Relaxed structures: C6H5FN2O2

In C6H5FN2O2, every O atom was replaced by S, Se or Te. Each began in the structure of C6H5FN2O2, and the atoms and the lattice relaxed within its symmetry.

C6H5FN2O2 (P21/c), relaxed in HSE06+D3 (VASP):
{"group": "P2_1/c", "cell": {"a": 5.63, "b": 15.497, "c": 7.188, "beta": 97.06}, "sites": [["C", "4e", 0.0246, 0.1856, 0.3169], ["C", "4e", 0.0351, 0.1617, 0.82], ["C", "4e", 0.1468, 0.2395, 0.8699], ["C", "4e", 0.1939, 0.6594, 0.7814], ["C", "4e", 0.2043, 0.6925, 0.2782], ["C", "4e", 0.3217, 0.5775, 0.8462], ["F", "4e", 0.449, 0.0968, 0.5694], ["H", "4e", 0.1048, 0.1233, 0.3491], ["H", "4e", 0.229, 0.5444, 0.9501], ["H", "4e", 0.3076, 0.6352, 0.3195], ["H", "4e", 0.3237, 0.241, 0.9486], ["H", "4e", 0.3381, 0.5334, 0.7303], ["N", "4e", 0.1621, 0.0834, 0.8784], ["N", "4e", 0.31, 0.7325, 0.8259], ["O", "4e", 0.0889, 0.0151, 0.8059], ["O", "4e", 0.3355, 0.0885, 0.9981]]}

C6H5FN2O2 (P21/c), relaxed in rVV10 (our DFT code):
{"group": "P2_1/c", "cell": {"a": 5.569, "b": 15.439, "c": 7.028, "beta": 95.6}, "sites": [["C", "4e", 0.0267, 0.1844, 0.317], ["C", "4e", 0.0374, 0.1613, 0.8197], ["C", "4e", 0.151, 0.24, 0.8695], ["C", "4e", 0.1944, 0.6589, 0.7818], ["C", "4e", 0.2059, 0.6911, 0.2766], ["C", "4e", 0.3218, 0.5759, 0.8474], ["F", "4e", 0.4445, 0.0957, 0.5649], ["H", "4e", 0.1082, 0.1214, 0.3486], ["H", "4e", 0.2261, 0.542, 0.9546], ["H", "4e", 0.3108, 0.6331, 0.316], ["H", "4e", 0.3298, 0.2414, 0.948], ["H", "4e", 0.3437, 0.5316, 0.7279], ["N", "4e", 0.1652, 0.0816, 0.8794], ["N", "4e", 0.3138, 0.733, 0.8254], ["O", "4e", 0.0904, 0.0117, 0.806], ["O", "4e", 0.341, 0.0867, 0.0025]]}

C6H5FN2O2 (P21/c), relaxed in r2SCAN+D3(BJ) (our DFT code):
{"group": "P2_1/c", "cell": {"a": 5.565, "b": 15.369, "c": 7.041, "beta": 95.28}, "sites": [["C", "4e", 0.0236, 0.1838, 0.3173], ["C", "4e", 0.035, 0.1621, 0.8192], ["C", "4e", 0.1471, 0.2407, 0.869], ["C", "4e", 0.195, 0.6597, 0.7811], ["C", "4e", 0.207, 0.6909, 0.2757], ["C", "4e", 0.322, 0.577, 0.8466], ["F", "4e", 0.4491, 0.0967, 0.5678], ["H", "4e", 0.1036, 0.1209, 0.349], ["H", "4e", 0.2247, 0.5433, 0.9524], ["H", "4e", 0.3115, 0.6331, 0.3148], ["H", "4e", 0.3244, 0.2419, 0.9467], ["H", "4e", 0.3431, 0.5326, 0.7283], ["N", "4e", 0.1625, 0.0828, 0.877], ["N", "4e", 0.3132, 0.7335, 0.824], ["O", "4e", 0.087, 0.0137, 0.8063], ["O", "4e", 0.3381, 0.0881, 0.9947]]}

C6H5FN2S2 (P21/c), relaxed in rVV10 (our DFT code):
{"group": "P2_1/c", "cell": {"a": 5.497, "b": 17.546, "c": 7.339, "beta": 96.55}, "sites": [["C", "4e", 0.0364, 0.2179, 0.8953], ["C", "4e", 0.076, 0.6493, 0.6667], ["C", "4e", 0.0865, 0.7137, 0.1406], ["C", "4e", 0.3084, 0.6534, 0.7723], ["C", "4e", 0.3196, 0.7154, 0.2376], ["C", "4e", 0.4381, 0.5845, 0.8632], ["F", "4e", 0.3311, 0.1051, 0.5441], ["H", "4e", 0.0007, 0.6606, 0.0921], ["H", "4e", 0.2181, 0.2182, 0.9726], ["H", "4e", 0.3335, 0.5591, 0.9667], ["H", "4e", 0.4262, 0.6632, 0.2638], ["H", "4e", 0.4727, 0.5406, 0.7623], ["N", "4e", 0.0601, 0.0807, 0.8823], ["N", "4e", 0.426, 0.7202, 0.804], ["S", "4e", 0.0399, 0.5043, 0.2629], ["S", "4e", 0.2036, 0.0698, 0.1037]]}

C6H5FN2S2 (P21/c), relaxed in r2SCAN+D3(BJ) (our DFT code):
{"group": "P2_1/c", "cell": {"a": 5.558, "b": 17.417, "c": 7.3, "beta": 96.64}, "sites": [["C", "4e", 0.0322, 0.2179, 0.8971], ["C", "4e", 0.0807, 0.6495, 0.6644], ["C", "4e", 0.0869, 0.7133, 0.1383], ["C", "4e", 0.3102, 0.6542, 0.7682], ["C", "4e", 0.3165, 0.7146, 0.2348], ["C", "4e", 0.4431, 0.5855, 0.8563], ["F", "4e", 0.3317, 0.1068, 0.5559], ["H", "4e", 0.0013, 0.6603, 0.09], ["H", "4e", 0.2113, 0.2175, 0.9735], ["H", "4e", 0.3437, 0.5593, 0.9608], ["H", "4e", 0.4197, 0.6621, 0.2614], ["H", "4e", 0.4739, 0.542, 0.7537], ["N", "4e", 0.0511, 0.0805, 0.8837], ["N", "4e", 0.4232, 0.7213, 0.7998], ["S", "4e", 0.0309, 0.5037, 0.2641], ["S", "4e", 0.199, 0.0695, 0.1008]]}
